Relaxed structures: NaCoF4

Biaxial strain was applied to NaCoF4 in the (001) plane. Positive strain is tensile. Indices refer to the conventional cell of the ordered crystal (Cmmm). On the tetragonal axes of the simpler crystal in which Na and Co aren't told apart, (001) is of the type {001}. The atoms and the rest of the lattice relaxed, so that the only stress is the imposed one.

NaCoF4 (Cmmm), -0.5% biaxial strain in the (001) plane, spin-polarized, relaxed in PBEsol (GPAW):
{"group": "Cmmm", "cell": {"a": 6.856, "b": 7.092, "c": 3.135}, "sites": [["Co", "2a", 0, 0, 0], ["F", "4g", 0.2339, 0.5, 0], ["F", "4j", 0, 0.1769, 0.5], ["Na", "2c", 0, 0.5, 0.5]]}

NaCoF4 (Cmmm), -1% biaxial strain in the (001) plane, spin-polarized, relaxed in PBEsol (GPAW):
{"group": "Cmmm", "cell": {"a": 6.822, "b": 7.057, "c": 3.144}, "sites": [["Co", "2a", 0, 0, 0], ["F", "4g", 0.2329, 0.5, 0], ["F", "4j", 0, 0.1772, 0.5], ["Na", "2c", 0, 0.5, 0.5]]}

NaCoF4 (Cmmm), -1.5% biaxial strain in the (001) plane, spin-polarized, relaxed in PBEsol (GPAW):
{"group": "Cmmm", "cell": {"a": 6.788, "b": 7.021, "c": 3.153}, "sites": [["Co", "2a", 0, 0, 0], ["F", "4g", 0.2319, 0.5, 0], ["F", "4j", 0, 0.1774, 0.5], ["Na", "2c", 0, 0.5, 0.5]]}

NaCoF4 (Cmmm), -1.5% biaxial strain in the (001) plane, other dimensions held, spin-polarized, relaxed in PBEsol (GPAW):
{"group": "Cmmm", "cell": {"a": 6.788, "b": 7.021, "c": 3.127}, "sites": [["Co", "2a", 0, 0, 0], ["F", "4g", 0.2319, 0.5, 0], ["F", "4j", 0, 0.1783, 0.5], ["Na", "2c", 0, 0.5, 0.5]]}
